Relaxed structures: MgY4Te5

One point defect at a time was put into MgY4Te5: Y vacancy; Y interstitial; B interstitial. The perfect cell has 30 atoms. Its lattice was held, and the atoms relaxed.

MgY4Te5 (I4/m), relaxed in PBEsol:
{"group": "I4/m", "cell": {"a": 9.584, "c": 6.036}, "sites": [["Mg", "2a", 0, 0, 0], ["Te", "2b", 0, 0, 0.5], ["Te", "8h", 0.1006, 0.2838, 0], ["Y", "8h", 0.0922, 0.3099, 0.5]]}

A neutral Y vacancy in MgY4Te5 (I4/m), 30-atom cell, relaxed in r2SCAN:
29
Lattice="0 9.7203 0 9.7203 0 0 -4.8601 -4.8601 -9.1485" pbc="T T T"
Te -0.965 -2.854 -6.162
Mg -0.043 -0.117 -6.218
Y 5.786 -1.865 -6.103
Te 2.789 -0.943 -6.097
Te -2.805 0.958 -6.096
Y 3.92 1.912 -6.085
Te 0.94 2.763 -6.094
Y -1.903 3.899 -6.116
Te 4.865 4.871 -6.05
Y 1.894 5.769 -6.105
Te 0.005 0.01 -3.098
Te 7.649 3.917 -3.051
Te 2.055 5.819 -3.052
Y -0.941 6.772 -3.063
Te 5.8 7.623 -3.055
Y 2.957 -0.962 -3.033
Y 6.754 0.909 -3.044
Te 3.896 2.006 -2.987
Y 0.926 2.995 -3.046
Mg 4.818 4.743 -2.931
Mg 0.013 0.117 0
Te 6.94 0.985 0
Te 1.016 2.846 0
Y 7.861 3.929 0
Te 4.871 4.902 0
Y 1.89 5.84 0
Te 8.773 6.952 0
Y 5.802 7.873 0
Te 2.815 8.838 0

A neutral Y vacancy in MgY4Te5 (I4/m), 30-atom cell, relaxed in PBEsol:
29
Lattice="0 9.5838 0 9.5838 0 0 -4.7919 -4.7919 -9.0542" pbc="T T T"
Te -0.958 -2.819 -6.123
Mg -0.039 -0.112 -6.138
Y 5.703 -1.844 -6.039
Te 2.751 -0.946 -6.035
Te -2.763 0.946 -6.034
Y 3.871 1.871 -6.01
Te 0.933 2.707 -6.031
Y -1.869 3.844 -6.049
Te 4.796 4.796 -5.988
Y 1.859 5.674 -6.039
Te 0.004 0.004 -3.066
Y 2.923 -0.947 -3.005
Y 6.651 0.882 -3.016
Y 0.911 2.948 -3.015
Te 7.543 3.846 -3.019
Te 2.029 5.738 -3.02
Y -0.921 6.663 -3.044
Te 5.724 7.498 -3.023
Te 3.834 1.973 -2.931
Mg 4.753 4.68 -2.917
Mg 9.551 0.139 0
Te 6.775 1.006 0
Te 1.055 2.812 0
Y 7.783 3.891 0
Te 4.806 4.809 0
Y 1.878 5.787 0
Te 8.651 6.876 0
Y 5.709 7.758 0
Te 2.781 8.758 0

A neutral Y interstitial in MgY4Te5 (I4/m), 30-atom cell, relaxed in r2SCAN:
31
Lattice="0 9.7203 0 9.7203 0 0 -4.8601 -4.8601 -9.1485" pbc="T T T"
Te 2.004 -3.961 -9.078
Te -3.968 -2.11 -9.092
Y 0.816 2.893 -9.136
Te 3.829 2.042 -9.041
Te -0.074 -0.011 -8.732
Te 4.766 4.774 -6.28
Y -1.71 3.683 -6.214
Te -1.04 -2.831 -6.081
Y 5.424 -1.581 -6.138
Te 2.519 -0.998 -6.1
Te -2.771 0.927 -6.06
Y 3.98 1.685 -6.039
Te 1.098 2.754 -6.045
Y 1.817 5.753 -6.013
Mg -0.086 0.057 -5.82
Mg 6.624 5.806 -4.69
Te 7.678 3.815 -3.072
Y 2.953 -0.985 -3.048
Te -0.086 -0.003 -2.959
Y 6.575 0.984 -2.981
Te 3.697 1.918 -3.049
Y 0.849 3.069 -2.97
Te 2.056 5.83 -3.02
Te 5.824 7.73 -3.011
Y -0.771 6.65 -2.852
Y 4.749 4.666 -2.555
Mg 9.661 -0.024 -0.05
Y 3.924 1.946 -0.066
Y 7.73 3.908 -0.048
Y 1.826 5.744 -0.018
Te 2.731 8.772 -0.018

A neutral Y interstitial in MgY4Te5 (I4/m), 30-atom cell, relaxed in PBEsol:
31
Lattice="0 9.5838 0 9.5838 0 0 -4.7919 -4.7919 -9.0542" pbc="T T T"
Te 1.987 -3.903 -9
Te -3.901 -2.074 -9.008
Y 0.796 2.856 -9.028
Te 3.775 2.011 -8.939
Te -0.069 -0.032 -8.621
Y -1.673 3.646 -6.179
Te 4.686 4.71 -6.244
Y 5.349 -1.608 -6.081
Te -1.037 -2.748 -6.014
Te 2.483 -0.969 -6.036
Te -2.765 0.916 -6.014
Y 3.91 1.699 -5.961
Te 1.087 2.703 -5.986
Y 1.77 5.67 -5.983
Mg -0.108 0.073 -5.735
Mg 6.532 5.691 -4.63
Y 2.906 -0.969 -3.022
Y 6.497 0.94 -2.963
Te 3.672 1.903 -2.995
Y 0.87 3.009 -2.953
Te 7.584 3.74 -3.027
Te 2.018 5.752 -3.011
Te 5.744 7.619 -2.967
Te -0.075 0.008 -2.921
Y -0.773 6.582 -2.823
Y 4.68 4.637 -2.508
Mg 9.521 -0.024 -0.066
Y 3.869 1.876 -0.031
Y 7.628 3.856 -0.021
Y 1.822 5.67 -0.027
Te 2.676 8.639 -0.036

A neutral B interstitial in MgY4Te5 (I4/m), 30-atom cell, relaxed in r2SCAN:
31
Lattice="0 9.7203 0 9.7203 0 0 -4.8601 -4.8601 -9.1485" pbc="T T T"
Te 3.869 1.97 -9.139
Te 2.047 -3.967 -8.996
Te -0.069 0.094 -8.696
Te 4.858 4.919 -6.482
Te -1.017 -2.783 -6.167
Te 2.776 -0.885 -6.155
Te -2.904 1.011 -6.174
Y -1.965 3.944 -6.158
Y 5.73 -1.861 -6.118
Y 3.881 2.033 -6.061
Te 0.915 2.895 -6.119
Mg -0.086 0.071 -5.859
Y 1.865 5.872 -5.75
Te 3.429 5.452 -3.258
Te 7.768 4.035 -3.172
Y 2.726 -1.4 -3.102
Te 3.639 1.612 -3.105
Y 1.073 3.438 -3.094
B 1.324 6.032 -3.058
Y -0.827 6.859 -3.077
Te 5.929 7.941 -3.091
Te -0.035 0.211 -3.022
Y 6.666 1.155 -2.943
Mg 5.21 3.864 -2.126
Y 1.915 5.836 -0.519
Mg -0.013 0.01 -0.145
Y 3.989 1.918 -0.091
Te 0.942 2.895 -0.053
Y 7.658 3.81 -0.112
Y 5.774 7.847 -0.067
Te 2.798 8.778 -0.069

A neutral B interstitial in MgY4Te5 (I4/m), 30-atom cell, relaxed in PBEsol:
31
Lattice="0 9.5838 0 9.5838 0 0 -4.7919 -4.7919 -9.0542" pbc="T T T"
Te 3.836 1.961 -9.035
Te 2.01 -3.879 -8.93
Te -0.061 0.083 -8.581
Te 4.775 4.871 -6.401
Te -2.857 1.014 -6.16
Te -1.01 -2.723 -6.093
Y 5.641 -1.809 -6.063
Te 2.719 -0.858 -6.091
Te 0.899 2.853 -6.07
Y -1.938 3.913 -6.093
Y 3.829 2.011 -5.98
Mg -0.093 0.07 -5.758
Y 1.823 5.793 -5.719
Te 3.394 5.35 -3.256
Y 2.701 -1.384 -3.075
Te 3.583 1.576 -3.055
Y 1.05 3.368 -3.067
Te 7.667 3.973 -3.139
Te 5.826 7.792 -3.07
Te -0.009 0.229 -2.965
Y 6.586 1.108 -2.972
B 1.307 5.944 -3.029
Y -0.836 6.774 -3.04
Mg 5.15 3.79 -2.07
Y 1.899 5.735 -0.511
Mg -0.022 -0.008 -0.136
Y 3.888 1.874 -0.058
Te 0.929 2.835 -0.059
Y 7.602 3.801 -0.096
Y 5.7 7.74 -0.082
Te 2.754 8.636 -0.07
